Relaxed structures: Ti4Co7Ge6

In Ti4Co7Ge6, every Ti atom was replaced by Zr, Hf or Ta. Each began in the structure of Ti4Co7Ge6, and the atoms and the lattice relaxed within its symmetry.

Hf4Co7Ge6 (Im-3m), held on the lattice of Ti4Co7Ge6, relaxed in PBEsol (GPAW):
{"group": "Im-3m", "cell": {"a": 7.57}, "sites": [["Co", "2a", 0, 0, 0], ["Co", "12d", 0, 0.25, 0.5], ["Ge", "12e", 0, 0, 0.3151], ["Hf", "8c", 0.25, 0.25, 0.25]]}
